Computed properties of W2VCrN4 (Pmm2)

W2VCrN4 was modelled from WMoN2 (Pmma; itself made from MoN by substitution) by replacing Mo by V, then making a 2 + 2 superlattice of V and Cr (100) planes ({0001} on the underlying hexagonal axes).

The geometry is from PBE (VASP, 520 eV cutoff) under symmetry constraints. Values from the machine-learned potential PET-OMat-S follow a separate relaxation.

Computing times, on virtual CPUs of a shared server
Method | k-points | One run
PBE (VASP) | 12×7×3 | 2.3 min on 6 CPUs
PET-OMat-S | n/a | under 1 s on 1 CPU
One run is the wall time to compute the 16-atom cell from scratch, at fixed geometry with those k-points, plus any analysis of its bands, orbitals and charges, which differs between methods.

The density of states is a broadened average over interpolated bands, and can be 20% or more from the value at the Fermi level itself. The properties listed below are for a state with no moment on Cr.

The crystal is orthorhombic, Pmm2 (No. 25), with a = 2.804 Å, b = 11.091 Å, c = 4.836 Å. Its sites are N 1c (1/2, 0, 0.825), 1d (1/2, 1/2, 0.826), 2h (1/2, 0.2483, 0.174), 1a (0, 0, 0.338), 1b (0, 1/2, 0.339), 2g (0, 0.2487, 0.661); Cr 2h (1/2, 0.1243, 0.505); V 2h (1/2, 0.3737, 0.499); W 2g (0, 0.1244, 0.996), 2g (0, 0.3744, 0.001).

Method | Formation energy (eV/atom) | Volume per atom (Å³) | Density of states within 0.4 eV of E_F (states/eV per atom)
PBE | −0.478 | 9.40 | 0.55
PET-OMat-S | −0.536 | 9.39 | n/a

It has no band gap in PBE, and the states at the Fermi level are mainly Cr d, V d and W d.

At 0 K, PET-OMat-S finds it unstable, with imaginary vibration at the zone centre (down to 98i cm⁻¹).